Relaxed structures: Li2TaNbO6

The Nb and Ta atoms of Li2TaNbO6 were arranged in different patterns on the sites that they share. All patterns used one cell of 20 atoms with 4 of these sites, and the atoms and the lattice relaxed.

Li2TaNbO6 (C2/c), unstable to distortion according to a learned potential, relaxed in PBEsol (VASP):
{"group": "C2/c", "cell": {"a": 5.041, "b": 9.597, "c": 10.094, "beta": 102.32}, "sites": [["Li", "8f", 0.008, 0.3388, 0.5043], ["Nb", "4e", 0, 0.1647, 0.25], ["O", "8f", 0.1995, 0.0079, 0.3529], ["O", "8f", 0.2455, 0.1993, 0.6309], ["O", "8f", 0.2457, 0.214, 0.1325], ["Ta", "4e", 0, 0.1495, 0.75]]}

Li2TaNbO6 (C2/m), unstable to distortion according to a learned potential, relaxed in PBEsol (VASP):
{"group": "C2/m", "cell": {"a": 5.04, "b": 9.597, "c": 10.089, "beta": 102.36}, "sites": [["Li", "8j", 0.0017, 0.339, 0.2496], ["Nb", "4g", 0, 0.1567, 0], ["O", "4i", 0.1984, 0, 0.6041], ["O", "4i", 0.2006, 0, 0.1021], ["O", "8j", 0.2427, 0.2072, 0.8816], ["O", "8j", 0.2486, 0.2057, 0.3818], ["Ta", "4h", 0, 0.1574, 0.5]]}
